Relaxed structures: Pd4Si

Films of Pd4Si were cut with (100) or (101) faces. Each has the bulk's composition, and bare surfaces. The in-plane lattice was held at the bulk's, and all atoms relaxed.

Pd4Si (P4/nbm), relaxed in PBEsol:
{"group": "P4/nbm", "origin": 2, "cell": {"a": 5.522, "c": 4.825}, "sites": [["Pd", "8m", 0.0796, 0.5796, 0.2595], ["Si", "2a", 0.25, 0.25, 0]]}

The (100) surface of Pd4Si (P4/nbm), 11.0 Å film, relaxed in r2SCAN:
20
Lattice="5.5425 0 0 0 4.8906 0 0 0 23.1639" pbc="T T F"
Pd 4.514 1.158 6.614
Pd 1.029 3.732 6.614
Si 2.771 0 7.463
Pd 0.996 1.281 8.323
Pd 4.546 3.61 8.323
Pd 3.752 1.271 9.288
Pd 1.79 3.62 9.288
Si 0 0 10.179
Pd 1.801 1.263 11.129
Pd 3.741 3.628 11.129
Pd 4.573 1.263 12.034
Pd 0.97 3.628 12.034
Si 2.771 0 12.985
Pd 0.981 1.271 13.876
Pd 4.561 3.62 13.876
Pd 3.768 1.281 14.841
Pd 1.775 3.61 14.841
Si 0 0 15.7
Pd 1.743 1.158 16.55
Pd 3.8 3.732 16.55

The (100) surface of Pd4Si (P4/nbm), 11.0 Å film, relaxed in PBEsol:
20
Lattice="5.5215 0 0 0 4.8249 0 0 0 23.1639" pbc="T T F"
Pd 4.521 1.174 6.653
Pd 1 3.651 6.653
Si 2.761 0 7.444
Pd 0.996 1.267 8.338
Pd 4.525 3.558 8.338
Pd 3.724 1.251 9.298
Pd 1.798 3.574 9.298
Si 0 0 10.182
Pd 1.805 1.25 11.13
Pd 3.717 3.575 11.13
Pd 4.565 1.25 12.034
Pd 0.956 3.575 12.034
Si 2.761 0 12.982
Pd 0.963 1.251 13.866
Pd 4.558 3.574 13.866
Pd 3.757 1.267 14.826
Pd 1.765 3.558 14.826
Si 0 0 15.72
Pd 1.761 1.174 16.511
Pd 3.761 3.651 16.511

The (101) surface of Pd4Si (P4/nbm), 9.1 Å film, relaxed in r2SCAN:
25
Lattice="5.5425 0 0 0 7.3917 0 0 0 20.9142" pbc="T T F"
Pd 1.872 5.655 6.519
Pd 4.677 2.13 6.633
Si 0.005 4.225 6.865
Pd 4.584 6.396 7.025
Pd 1.802 2.754 7.162
Pd 0.913 0.489 8.279
Pd 3.722 4.133 8.396
Si 2.755 6.334 8.598
Pd 3.692 1.115 8.855
Pd 0.953 4.761 9
Pd 1.823 2.526 10.152
Pd 4.576 6.205 10.205
Si 5.529 0.991 10.457
Pd 4.576 3.168 10.709
Pd 1.823 6.847 10.762
Pd 0.953 4.613 11.914
Pd 3.692 0.866 12.059
Si 2.755 3.04 12.316
Pd 3.722 5.24 12.518
Pd 0.913 1.492 12.635
Pd 1.802 6.619 13.752
Pd 4.584 2.978 13.889
Si 0.005 5.148 14.049
Pd 4.677 7.243 14.282
Pd 1.872 3.718 14.395

The (101) surface of Pd4Si (P4/nbm), 9.1 Å film, relaxed in PBEsol:
25
Lattice="5.5215 0 0 0 7.3326 0 0 0 20.9142" pbc="T T F"
Pd 1.877 5.576 6.547
Pd 4.669 2.061 6.676
Si 5.517 4.17 6.868
Pd 4.574 6.341 7.062
Pd 1.797 2.709 7.202
Pd 0.908 0.467 8.296
Pd 3.704 4.074 8.402
Si 2.744 6.264 8.614
Pd 3.667 1.102 8.88
Pd 0.936 4.712 9.008
Pd 1.819 2.51 10.149
Pd 4.563 6.141 10.206
Si 5.508 0.983 10.457
Pd 4.563 3.157 10.709
Pd 1.819 6.788 10.765
Pd 0.936 4.586 11.906
Pd 3.667 0.863 12.034
Si 2.744 3.034 12.3
Pd 3.704 5.224 12.512
Pd 0.908 1.498 12.618
Pd 1.797 6.589 13.712
Pd 4.574 2.957 13.852
Si 5.517 5.128 14.046
Pd 4.669 7.237 14.238
Pd 1.877 3.723 14.368
